Relaxed structures: TaVGe

Films of TaVGe with (100) faces were cut to different thicknesses. Each has the bulk's composition, and bare surfaces. Indices refer to the conventional cell of the ordered crystal (P4/nmm). The in-plane lattice was held at the bulk's, and all atoms relaxed.

TaVGe (P4/nmm), relaxed in PBEsol (GPAW):
{"group": "P4/nmm", "origin": 2, "cell": {"a": 3.576, "c": 7.039}, "sites": [["Ge", "2c", 0.25, 0.25, 0.2578], ["Ta", "2c", 0.25, 0.25, 0.6379], ["V", "2a", 0.25, 0.75, 0]]}

The (100) surface of TaVGe (P4/nmm), 3.6 Å film, relaxed in r2SCAN (VASP):
6
Lattice="3.5893 0 0 0 7.0713 0 0 0 14.7842" pbc="T T F"
Ge 1.795 5.34 6.16
V 0 0.089 6.561
Ta 1.795 2.613 6.915
Ta 0 4.458 7.869
V 1.795 6.982 8.223
Ge 0 1.732 8.624

The (100) surface of TaVGe (P4/nmm), 3.6 Å film, relaxed in PBEsol (GPAW):
6
Lattice="3.5758 0 0 0 7.0398 0 0 0 14.7842" pbc="T T F"
Ge 1.788 5.321 6.143
V 0 0.125 6.567
Ta 1.788 2.598 6.916
Ta 0 4.442 7.868
V 1.788 6.915 8.217
Ge 0 1.719 8.641

The (100) surface of TaVGe (P4/nmm), 5.4 Å film, relaxed in r2SCAN (VASP):
9
Lattice="3.5893 0 0 0 7.0713 0 0 0 16.5685" pbc="T T F"
Ge 1.795 5.224 6.346
V 0 0.092 6.49
Ta 1.795 2.571 6.671
Ge 0 1.769 8.284
Ta 0 4.447 8.284
V 1.795 7.037 8.284
Ta 1.795 2.571 9.897
V 0 0.092 10.079
Ge 1.795 5.224 10.223

The (100) surface of TaVGe (P4/nmm), 5.4 Å film, relaxed in PBEsol (GPAW):
9
Lattice="3.5758 0 0 0 7.0398 0 0 0 16.5685" pbc="T T F"
Ge 1.788 5.203 6.34
V 0 0.083 6.511
Ta 1.788 2.567 6.681
Ge 0 1.762 8.284
Ta 0 4.434 8.284
V 1.788 6.994 8.284
Ta 1.788 2.567 9.887
V 0 0.083 10.057
Ge 1.788 5.203 10.228

The (100) surface of TaVGe (P4/nmm), 7.1 Å film, relaxed in r2SCAN (VASP):
12
Lattice="3.5893 0 0 0 7.0713 0 0 0 18.3527" pbc="T T F"
Ge 1.795 5.29 6.23
V 0 0.14 6.5
Ta 1.795 2.679 6.761
V 1.795 0.027 8.191
Ta 0 4.495 8.158
Ge 0 1.812 8.404
Ge 1.795 5.26 9.948
Ta 1.795 2.576 10.195
V 0 7.044 10.162
Ta 0 4.392 11.591
V 1.795 6.931 11.852
Ge 0 1.781 12.123

The (100) surface of TaVGe (P4/nmm), 7.1 Å film, relaxed in PBEsol (GPAW):
12
Lattice="3.5758 0 0 0 7.0398 0 0 0 18.3527" pbc="T T F"
Ge 1.788 5.299 6.22
V 0 0.159 6.523
Ta 1.788 2.667 6.778
Ta 0 4.496 8.138
V 1.788 0.035 8.208
Ge 0 1.82 8.416
Ge 1.788 5.219 9.937
V 0 7.005 10.145
Ta 1.788 2.544 10.215
Ta 0 4.372 11.575
V 1.788 6.881 11.83
Ge 0 1.741 12.133

The (100) surface of TaVGe (P4/nmm), 8.9 Å film, relaxed in r2SCAN (VASP):
15
Lattice="3.5893 0 0 0 7.0713 0 0 0 20.1369" pbc="T T F"
Ge 1.795 5.232 6.287
V 0 0.105 6.488
Ta 1.795 2.625 6.72
Ta 0 4.469 8.226
V 1.795 7.04 8.201
Ge 0 1.776 8.333
Ta 1.795 2.555 10.068
Ge 1.795 5.236 10.068
V 0 7.026 10.068
Ge 0 1.776 11.804
Ta 0 4.469 11.911
V 1.795 7.04 11.936
Ta 1.795 2.625 13.417
V 0 0.105 13.649
Ge 1.795 5.232 13.85

The (100) surface of TaVGe (P4/nmm), 8.9 Å film, relaxed in PBEsol (GPAW):
15
Lattice="3.5758 0 0 0 7.0398 0 0 0 20.1369" pbc="T T F"
Ge 1.788 5.22 6.283
V 0 0.114 6.502
Ta 1.788 2.604 6.731
Ta 0 4.454 8.226
V 1.788 7.003 8.21
Ge 0 1.767 8.341
Ta 1.788 2.538 10.068
Ge 1.788 5.205 10.068
V 0 6.989 10.068
Ge 0 1.767 11.796
Ta 0 4.454 11.911
V 1.788 7.003 11.927
Ta 1.788 2.604 13.406
V 0 0.114 13.635
Ge 1.788 5.22 13.854
